Relaxed structures from a DFT study of O on C's site in C (Fd-3m)

They can include metastable forms, forms that only their symmetry keeps from distorting, and reference structures, such as a clean host or a free molecule. Many lattices were held, and may come from another functional.

A supercell with the defect (63 C and 1 O atoms, charge +2), relaxed in r2SCAN:
64
Lattice="0 0 7.1222 0 -7.1222 0 7.1222 0 0" pbc="T T T"
O 0.445 -6.677 0.445
C 4.006 -6.677 0.445
C 5.784 -4.894 0.439
C 0.445 -3.116 0.445
C 4.006 -3.116 0.445
C 2.229 -1.338 0.439
C 2.229 -4.894 0.452
C 5.784 -1.338 0.452
C 3.119 -5.789 1.333
C 1.333 -4.003 1.333
C 4.891 -4 1.344
C 3.122 -2.232 1.344
C 6.68 -2.229 1.333
C 4.893 -0.443 1.333
C 6.607 -5.717 1.406
C 1.406 -0.516 1.406
C 2.229 -6.671 2.229
C 5.784 -6.684 2.229
C 0.452 -4.894 2.229
C 4.003 -4.894 2.228
C 2.228 -3.119 2.228
C 5.785 -3.113 2.228
C 0.439 -1.338 2.229
C 4.009 -1.338 2.228
C 1.333 -5.789 3.119
C 4.891 -5.779 3.122
C 3.117 -4.006 3.117
C 6.669 -4 3.122
C 1.344 -2.232 3.122
C 4.896 -2.226 3.117
C 3.122 -0.453 3.122
C 6.68 -0.443 3.119
C 0.445 -6.677 4.006
C 4.006 -6.677 4.006
C 2.228 -4.894 4.003
C 5.785 -4.894 4.009
C 0.445 -3.116 4.006
C 4.006 -3.116 4.006
C 2.228 -1.338 4.01
C 5.785 -1.338 4.003
C 3.122 -5.779 4.891
C 6.68 -5.789 4.893
C 1.344 -4 4.891
C 4.896 -4.006 4.896
C 3.117 -2.226 4.896
C 6.669 -2.232 4.891
C 4.891 -0.453 4.891
C 1.333 -0.443 4.893
C 2.229 -6.684 5.784
C 5.784 -6.671 5.784
C 0.439 -4.894 5.784
C 4.009 -4.894 5.785
C 2.228 -3.113 5.785
C 5.785 -3.119 5.785
C 0.452 -1.338 5.784
C 4.003 -1.338 5.785
C 1.406 -5.717 6.607
C 6.607 -0.516 6.607
C 4.893 -5.789 6.68
C 3.122 -4 6.669
C 6.68 -4.003 6.68
C 1.333 -2.229 6.68
C 4.891 -2.232 6.669
C 3.119 -0.443 6.68

A supercell with the defect (215 C and 1 O atoms, charge +2), relaxed in r2SCAN:
216
Lattice="0 0 10.6834 0 -10.6834 0 10.6834 0 0" pbc="T T T"
O 0.443 -10.236 0.447
C 4.011 -10.238 0.445
C 7.563 -10.238 0.445
C 5.787 -8.457 0.445
C 9.344 -8.454 0.44
C 0.445 -6.672 0.445
C 4.008 -6.675 0.447
C 7.565 -6.675 0.443
C 2.227 -4.897 0.445
C 5.787 -4.897 0.445
C 9.347 -4.897 0.445
C 0.445 -3.121 0.445
C 4.008 -3.118 0.443
C 7.565 -3.118 0.447
C 2.229 -1.339 0.439
C 5.787 -1.337 0.445
C 2.23 -8.454 0.45
C 9.344 -1.339 0.45
C 3.122 -9.351 1.332
C 6.674 -9.347 1.337
C 1.332 -7.562 1.332
C 4.897 -7.567 1.335
C 8.448 -7.558 1.346
C 3.116 -5.787 1.335
C 6.676 -5.785 1.337
C 10.237 -5.784 1.337
C 1.336 -4.009 1.337
C 4.897 -4.007 1.337
C 8.457 -4.006 1.335
C 3.125 -2.235 1.345
C 6.677 -2.226 1.335
C 10.241 -2.231 1.332
C 4.899 -0.446 1.337
C 8.452 -0.442 1.332
C 10.163 -9.273 1.41
C 1.411 -0.52 1.41
C 2.23 -10.233 2.229
C 5.787 -10.238 2.227
C 9.344 -10.243 2.229
C 0.45 -8.454 2.229
C 4.007 -8.457 2.227
C 7.562 -8.455 2.229
C 2.227 -6.677 2.227
C 5.786 -6.676 2.227
C 9.345 -6.671 2.229
C 0.445 -4.897 2.227
C 4.007 -4.898 2.227
C 7.566 -4.895 2.227
C 2.229 -3.122 2.228
C 5.788 -3.117 2.227
C 9.347 -3.117 2.227
C 0.44 -1.339 2.229
C 4.012 -1.338 2.228
C 7.567 -1.337 2.227
C 1.332 -9.351 3.122
C 4.897 -9.348 3.116
C 8.448 -9.338 3.126
C 3.116 -7.567 3.116
C 6.673 -7.564 3.119
C 10.228 -7.558 3.126
C 1.335 -5.786 3.116
C 4.896 -5.787 3.117
C 8.455 -5.783 3.119
C 3.118 -4.01 3.119
C 6.677 -4.006 3.117
C 10.238 -4.006 3.116
C 1.345 -2.235 3.125
C 4.9 -2.228 3.119
C 8.458 -2.225 3.116
C 3.125 -0.455 3.125
C 6.677 -0.445 3.116
C 10.241 -0.442 3.122
C 0.445 -10.238 4.011
C 4.008 -10.237 4.008
C 7.565 -10.24 4.008
C 2.227 -8.457 4.007
C 5.786 -8.457 4.007
C 9.345 -8.455 4.012
C 0.447 -6.675 4.008
C 4.007 -6.677 4.007
C 7.566 -6.675 4.008
C 2.227 -4.898 4.007
C 5.787 -4.897 4.007
C 9.347 -4.895 4.007
C 0.444 -3.118 4.008
C 4.008 -3.118 4.008
C 7.567 -3.116 4.007
C 2.229 -1.338 4.012
C 5.788 -1.336 4.007
C 9.347 -1.337 4.007
C 3.116 -9.348 4.897
C 6.676 -9.346 4.898
C 10.237 -9.347 4.899
C 1.335 -7.567 4.897
C 4.896 -7.566 4.897
C 8.455 -7.564 4.9
C 3.117 -5.787 4.897
C 6.676 -5.786 4.898
C 10.236 -5.785 4.898
C 1.337 -4.007 4.898
C 4.897 -4.007 4.897
C 8.457 -4.006 4.897
C 3.119 -2.228 4.9
C 6.677 -2.226 4.897
C 10.238 -2.226 4.897
C 1.336 -0.446 4.899
C 4.898 -0.446 4.898
C 8.457 -0.445 4.897
C 2.227 -10.238 5.787
C 5.787 -10.239 5.787
C 9.347 -10.238 5.787
C 0.445 -8.457 5.787
C 4.007 -8.457 5.786
C 7.566 -8.457 5.788
C 2.227 -6.676 5.786
C 5.787 -6.677 5.787
C 9.347 -6.676 5.788
C 0.446 -4.897 5.787
C 4.007 -4.897 5.787
C 7.567 -4.897 5.787
C 2.227 -3.117 5.788
C 5.787 -3.117 5.787
C 9.347 -3.117 5.786
C 0.445 -1.337 5.787
C 4.008 -1.337 5.788
C 7.566 -1.336 5.786
C 1.336 -9.347 6.674
C 4.897 -9.346 6.676
C 8.457 -9.348 6.677
C 3.118 -7.565 6.674
C 6.677 -7.566 6.677
C 10.238 -7.567 6.677
C 1.337 -5.786 6.676
C 4.897 -5.786 6.676
C 8.457 -5.787 6.677
C 3.117 -4.006 6.677
C 6.676 -4.007 6.676
C 10.236 -4.007 6.676
C 1.335 -2.226 6.677
C 4.897 -2.226 6.677
C 8.455 -2.228 6.674
C 3.116 -0.445 6.677
C 6.676 -0.446 6.676
C 10.237 -0.446 6.674
C 0.445 -10.238 7.562
C 4.008 -10.24 7.565
C 7.565 -10.237 7.565
C 2.229 -8.455 7.562
C 5.788 -8.457 7.566
C 9.347 -8.457 7.567
C 0.444 -6.675 7.565
C 4.008 -6.676 7.566
C 7.567 -6.677 7.567
C 2.227 -4.896 7.566
C 5.787 -4.897 7.567
C 9.347 -4.898 7.566
C 0.447 -3.118 7.565
C 4.007 -3.117 7.567
C 7.566 -3.118 7.566
C 2.227 -1.337 7.567
C 5.786 -1.337 7.566
C 9.345 -1.338 7.562
C 3.125 -9.338 8.449
C 1.345 -7.558 8.448
C 10.228 -2.235 8.449
C 8.449 -0.455 8.448
C 10.241 -9.351 8.452
C 6.677 -9.348 8.457
C 4.9 -7.565 8.455
C 8.458 -7.567 8.458
C 3.119 -5.783 8.455
C 6.677 -5.787 8.457
C 10.238 -5.787 8.457
C 1.335 -4.007 8.457
C 4.897 -4.006 8.457
C 8.455 -4.01 8.455
C 3.116 -2.226 8.458
C 6.674 -2.228 8.455
C 1.332 -0.442 8.452
C 4.897 -0.445 8.457
C 2.229 -10.244 9.344
C 5.787 -10.238 9.347
C 9.344 -10.233 9.344
C 0.44 -8.454 9.344
C 4.012 -8.455 9.345
C 7.567 -8.457 9.347
C 2.229 -6.672 9.345
C 5.788 -6.676 9.347
C 9.347 -6.677 9.347
C 0.445 -4.897 9.347
C 4.008 -4.896 9.347
C 7.566 -4.898 9.347
C 2.227 -3.117 9.347
C 5.786 -3.117 9.347
C 9.345 -3.122 9.345
C 0.451 -1.339 9.344
C 4.007 -1.337 9.347
C 7.562 -1.338 9.345
C 8.452 -9.351 10.242
C 1.411 -9.273 10.163
C 4.899 -9.347 10.237
C 3.125 -7.558 10.229
C 6.677 -7.567 10.239
C 10.241 -7.562 10.242
C 1.336 -5.784 10.237
C 4.898 -5.786 10.237
C 8.457 -5.786 10.239
C 3.116 -4.007 10.238
C 6.676 -4.007 10.237
C 10.237 -4.009 10.237
C 1.332 -2.231 10.241
C 4.897 -2.226 10.238
C 8.449 -2.235 10.229
C 10.164 -0.52 10.163
C 3.122 -0.442 10.241
C 6.674 -0.446 10.237

A supercell with the defect (63 C and 1 O atoms, charge +2), relaxed in HSE06 with r2SCAN's correction to the forces for the k-mesh:
64
Lattice="0 0 7.0868 0 -7.0868 0 7.0868 0 0" pbc="T T T"
O 0.447 -6.647 0.439
C 3.987 -6.645 0.442
C 5.756 -4.87 0.434
C 0.444 -3.101 0.442
C 3.987 -3.101 0.442
C 2.219 -1.333 0.434
C 2.218 -4.87 0.45
C 5.756 -1.332 0.45
C 3.103 -5.759 1.328
C 1.326 -3.982 1.328
C 4.866 -3.981 1.337
C 3.104 -2.219 1.337
C 6.645 -2.217 1.328
C 4.868 -0.44 1.328
C 6.579 -5.692 1.394
C 1.39 -0.504 1.391
C 5.756 -6.653 2.217
C 2.218 -6.636 2.217
C 0.452 -4.87 2.217
C 3.985 -4.871 2.216
C 2.217 -3.104 2.216
C 5.757 -3.099 2.216
C 0.436 -1.332 2.216
C 3.99 -1.332 2.216
C 1.326 -5.759 3.105
C 4.866 -5.75 3.106
C 3.1 -3.985 3.102
C 6.636 -3.981 3.106
C 1.335 -2.218 3.106
C 4.871 -2.215 3.102
C 3.104 -0.449 3.106
C 6.645 -0.44 3.105
C 0.444 -6.645 3.985
C 3.987 -6.644 3.985
C 2.217 -4.871 3.983
C 5.757 -4.871 3.988
C 0.443 -3.101 3.985
C 3.987 -3.101 3.985
C 2.217 -1.332 3.988
C 5.757 -1.332 3.983
C 3.104 -5.75 4.868
C 6.645 -5.759 4.869
C 1.335 -3.981 4.868
C 4.871 -3.985 4.872
C 3.1 -2.215 4.872
C 6.636 -2.219 4.868
C 1.326 -0.44 4.869
C 4.867 -0.449 4.868
C 2.219 -6.653 5.754
C 5.756 -6.636 5.754
C 0.436 -4.87 5.755
C 3.99 -4.871 5.755
C 2.217 -3.099 5.755
C 5.757 -3.104 5.755
C 0.452 -1.333 5.754
C 3.985 -1.332 5.755
C 4.868 -5.759 6.647
C 1.39 -5.696 6.583
C 3.104 -3.981 6.637
C 6.645 -3.982 6.647
C 1.326 -2.217 6.646
C 4.867 -2.218 6.637
C 6.581 -0.504 6.582
C 3.103 -0.44 6.646

A supercell with the defect (63 C and 1 O atoms, charge +2), relaxed in PBEsol with r2SCAN's correction to the forces for the k-mesh:
64
Lattice="0 0 7.1099 0 -7.1099 0 7.1099 0 0" pbc="T T T"
O 0.446 -6.667 0.442
C 4 -6.666 0.444
C 5.775 -4.886 0.436
C 0.445 -3.112 0.444
C 4 -3.111 0.443
C 2.225 -1.337 0.436
C 2.225 -4.887 0.451
C 5.775 -1.336 0.451
C 3.114 -5.778 1.332
C 1.33 -3.995 1.332
C 4.881 -3.993 1.342
C 3.115 -2.226 1.342
C 6.667 -2.225 1.332
C 4.884 -0.441 1.332
C 6.597 -5.708 1.402
C 1.399 -0.51 1.4
C 2.225 -6.659 2.223
C 5.775 -6.674 2.224
C 0.453 -4.886 2.224
C 3.997 -4.887 2.223
C 2.225 -3.114 2.223
C 5.776 -3.109 2.223
C 0.438 -1.336 2.223
C 4.003 -1.336 2.223
C 1.33 -5.778 3.115
C 4.881 -5.768 3.117
C 3.11 -3.998 3.112
C 6.656 -3.993 3.117
C 1.34 -2.226 3.117
C 4.886 -2.222 3.112
C 3.115 -0.452 3.117
C 6.667 -0.441 3.115
C 0.445 -6.666 3.998
C 4 -6.667 3.999
C 2.225 -4.887 3.996
C 5.776 -4.887 4.001
C 0.445 -3.111 3.999
C 4 -3.111 3.998
C 2.225 -1.336 4.001
C 5.776 -1.336 3.996
C 3.115 -5.768 4.884
C 6.667 -5.778 4.885
C 1.34 -3.993 4.884
C 4.886 -3.998 4.888
C 3.11 -2.222 4.888
C 6.657 -2.226 4.883
C 4.882 -0.452 4.884
C 1.33 -0.441 4.885
C 2.225 -6.674 5.773
C 5.775 -6.659 5.773
C 0.438 -4.887 5.774
C 4.003 -4.887 5.774
C 2.225 -3.109 5.774
C 5.776 -3.114 5.774
C 0.453 -1.337 5.773
C 3.998 -1.336 5.774
C 1.399 -5.71 6.6
C 6.599 -0.51 6.6
C 4.883 -5.778 6.669
C 3.115 -3.993 6.658
C 6.667 -3.995 6.669
C 1.33 -2.225 6.668
C 4.882 -2.226 6.658
C 3.114 -0.441 6.668
